Crystal record: Bi8Te9S3 (Pm)

This crystal was derived from Bi2S3 (Pnma) by replacing 75% of the S by Te in an ordered pattern.

We optimised the atoms and lattice with plane-wave r2SCAN+D3(BJ) in our DFT code, keeping the symmetry. For comparison we relaxed it with the hybrid HSE06+D3(BJ) (our DFT code).

Computing times, on virtual CPUs of a shared AMD EPYC server
Method | k-points | One run
r2SCAN+D3(BJ) (our DFT code) | 2×5×2 | 2.7 min on 2 CPUs
HSE06+D3(BJ) (our DFT code) | 2×4×2 | 2.5 min on 4 CPUs
One run is the wall time to compute the 20-atom cell from scratch, at fixed geometry with those k-points, plus any analysis of its bands, orbitals and charges, which differs between methods. Semilocal runs correct the energies, forces and stresses of HSE06+D3(BJ) (our DFT code) for a coarse k-mesh, and a single run's time leaves them out.

Spin-orbit coupling is left out of the properties listed below, though the crystal holds Bi and Te. The formation energy's elemental references include the S8 molecule. HSE06+D3(BJ) (our DFT code): In tests on layered crystals, this functional made a layer's own lattice about 1% too small, and put the layers about 3% too close. The HSE06+D3(BJ) k-mesh is coarse, which can put its gap about 0.05 eV off.

Property | Method and value
Band gap (eV) | r2SCAN+D3(BJ) gives 0.91, HSE06+D3(BJ) gives 1.07
Formation energy (eV/atom) | r2SCAN+D3(BJ) gives −0.270, HSE06+D3(BJ) gives −0.260
Volume per atom (Å³) | r2SCAN+D3(BJ) gives 33.42, HSE06+D3(BJ) gives 30.56
Harmonic-mean electron mass (m_e) | r2SCAN+D3(BJ) gives 0.245

In r2SCAN+D3(BJ) the gap is indirect; the valence edge is mainly Te p; the conduction edge is mainly Bi p. VdW-DF2 in the program VASP disagrees on the volume per atom, giving 39.29 Å³. rVV10 in our DFT code disagrees on the band gap, giving 0.60 eV.

At 0 K, r2SCAN+D3(BJ) finds a vibration that is very soft or unstable. Its r2SCAN+D3(BJ) energy of mixing from Bi2S3 and Bi2Te3 in the Pnma structure is +25 meV/atom.

The crystal is monoclinic (Pm). Its primitive cell in fractional coordinates:
a, b, c = 13.168, 4.257, 11.926 Å; α, β, γ = 90°, 89.44°, 90°
Te 0.06 0.25 0.6485
Te 0.9383 0.75 0.3623
Te 0.4364 0.75 0.1418
Te 0.5693 0.25 0.8646
Te 0.2155 0.25 0.2923
Te 0.3659 0.25 0.5501
Te 0.6372 0.75 0.4588
Te 0.1284 0.75 0.0276
Te 0.8542 0.25 0.9595
S 0.7995 0.75 0.688
S 0.3132 0.75 0.8129
S 0.6914 0.25 0.1944
Bi 0.0198 0.25 0.1574
Bi 0.9614 0.75 0.8255
Bi 0.4763 0.75 0.6735
Bi 0.5288 0.25 0.332
Bi 0.3607 0.25 0.9498
Bi 0.6451 0.75 0.055
Bi 0.1436 0.75 0.4537
Bi 0.8551 0.25 0.5524